Relaxed structures: MnRuFeAl

One point defect at a time was put into MnRuFeAl: Mn vacancy; Fe-on-Mn antisite; Fe vacancy. The perfect cell has 32 atoms. Its lattice was held, and the atoms relaxed.

MnRuFeAl (R3m), spin-polarized, relaxed in PBEsol:
{"group": "R3m", "cell": {"a": 4.079, "c": 9.967}, "sites": [["Al", "3a", 0, 0, 0.5], ["Fe", "3a", 0, 0, 0.7501], ["Mn", "3a", 0, 0, 0], ["Ru", "3a", 0, 0, 0.2499]]}

A neutral Mn vacancy in MnRuFeAl (R3m), 32-atom cell, spin-polarized, relaxed in PBEsol:
{"group": "R3m", "cell": {"a": 8.158, "c": 19.935}, "sites": [["Al", "3a", 0, 0, 0.2493], ["Al", "3a", 0, 0, 0.7488], ["Al", "9b", 0.1675, 0.3351, 0.0842], ["Al", "9b", 0.1686, 0.3372, 0.5829], ["Fe", "3a", 0, 0, 0.3749], ["Fe", "3a", 0, 0, 0.8724], ["Fe", "9b", 0.1684, 0.3367, 0.2084], ["Fe", "9b", 0.1718, 0.3436, 0.7083], ["Mn", "3a", 0, 0, 0.4997], ["Mn", "9b", 0.1669, 0.3337, 0.835], ["Mn", "9b", 0.1675, 0.335, 0.333], ["Ru", "3a", 0, 0, 0.1237], ["Ru", "3a", 0, 0, 0.624], ["Ru", "9b", 0.1669, 0.3339, 0.4575], ["Ru", "9b", 0.1673, 0.3346, 0.9597]]}

A neutral Fe-on-Mn antisite in MnRuFeAl (R3m), 32-atom cell, spin-polarized, relaxed in PBEsol:
{"group": "R3m", "cell": {"a": 8.158, "c": 19.935}, "sites": [["Al", "3a", 0, 0, 0.2501], ["Al", "3a", 0, 0, 0.7498], ["Al", "9b", 0.0002, 0.5001, 0.25], ["Al", "9b", 0.167, 0.334, 0.0833], ["Fe", "3a", 0, 0, 0.0002], ["Fe", "3a", 0, 0, 0.3747], ["Fe", "3a", 0, 0, 0.8749], ["Fe", "9b", 0, 0.5, 0.875], ["Fe", "9b", 0.167, 0.334, 0.7086], ["Mn", "3a", 0, 0, 0.5], ["Mn", "9b", 0.1669, 0.3337, 0.8335], ["Mn", "9b", 0.1669, 0.3338, 0.3334], ["Ru", "3a", 0, 0, 0.1249], ["Ru", "3a", 0, 0, 0.6248], ["Ru", "9b", 0.0001, 0.5001, 0.1249], ["Ru", "9b", 0.1667, 0.3335, 0.9582]]}

A neutral Fe vacancy in MnRuFeAl (R3m), 32-atom cell, spin-polarized, relaxed in PBEsol:
{"group": "R3m", "cell": {"a": 8.158, "c": 19.935}, "sites": [["Al", "3a", 0, 0, 0.2491], ["Al", "3a", 0, 0, 0.7544], ["Al", "9b", 0.0021, 0.501, 0.7501], ["Al", "9b", 0.1723, 0.3447, 0.5818], ["Fe", "3a", 0, 0, 0.3756], ["Fe", "9b", 0.0008, 0.5004, 0.3748], ["Fe", "9b", 0.1675, 0.3349, 0.2087], ["Mn", "3a", 0, 0, 0.5012], ["Mn", "3a", 0, 0, 0.999], ["Mn", "9b", 0.0051, 0.5025, 0.5007], ["Mn", "9b", 0.1678, 0.3356, 0.3329], ["Ru", "3a", 0, 0, 0.1247], ["Ru", "3a", 0, 0, 0.6253], ["Ru", "9b", 0.0036, 0.5018, 0.1238], ["Ru", "9b", 0.1685, 0.337, 0.959]]}
